Computed properties of Ta5Ru6Pt (Immm)

The starting structure is a calculated one from the Alexandria database (agm006068640).

How was it computed?
We optimised the atoms and lattice with plane-wave r2SCAN in our DFT code, keeping the symmetry. We then ran the hybrid HSE06 (our DFT code) on the result. For comparison we relaxed it with PBEsol (our DFT code) and the machine-learned potential MACE-MPA-0.

Computing times, on virtual CPUs of a shared AMD EPYC server
Method | k-points | One run
r2SCAN (our DFT code) | 8×8×8 | 68 s on 2 CPUs
r2SCAN (VASP) | 8×8×8 | not given
PBEsol (our DFT code) | 8×8×8 | 80 s on 1 CPU
r2SCAN+SOC (our DFT code) | 8×8×8 | 4.3 min on 6 CPUs
HSE06 (our DFT code) | 8×8×8 | 1.7 min on 16 CPUs
HSE12s (our DFT code) | 8×8×8 | 90 s on 16 CPUs
MACE-MPA-0 | n/a | under 1 s on 1 CPU
One run is the wall time to compute the 12-atom cell from scratch, at fixed geometry with those k-points, plus any analysis of its bands, orbitals and charges, which differs between methods.

HSE06 tends to make a metal's bands too wide and its moments too large, so a GGA is often nearer to measurement. The density of states is a broadened average over interpolated bands, and can be 20% or more from the value at the Fermi level itself.

Where are the atoms?
Orthorhombic, Immm (No. 71), with a = 4.285 Å, b = 6.814 Å, c = 12.771 Å
Ru 4h (1/2, 0.219, 0), 8l (0, 0.231, 0.1696)
Ta 2a (0, 0, 0), 4i (0, 0, 0.3567), 4j (1/2, 0, 0.1796)
Pt 2d (0, 1/2, 0)

What does the calculation predict?
Property | Method and value
Formation energy (eV/atom) | r2SCAN gives −0.430, PBEsol gives −0.361, MACE-MPA-0 gives −0.407
Volume per atom (Å³) | r2SCAN gives 15.54, PBEsol gives 15.31, MACE-MPA-0 gives 15.81
Bulk modulus (GPa) | PBEsol gives 279, MACE-MPA-0 gives 271
Density of states within 0.4 eV of E_F (states/eV per atom) | r2SCAN gives 0.54, HSE06 gives 0.35, PBEsol gives 0.62
Shear modulus (GPa) | PBEsol gives 99, MACE-MPA-0 gives 109
Debye temperature from elasticity (K) | PBEsol gives 341, MACE-MPA-0 gives 358
Highest phonon at Γ (cm⁻¹) | PBEsol gives 237, MACE-MPA-0 gives 226

It has no band gap in r2SCAN, and the states at the Fermi level are mainly Ru d and Ta d. It has none in HSE06 or HSE12s either.

What is known of its stability?
At 0 K, PBEsol finds no imaginary vibration at the zone centre.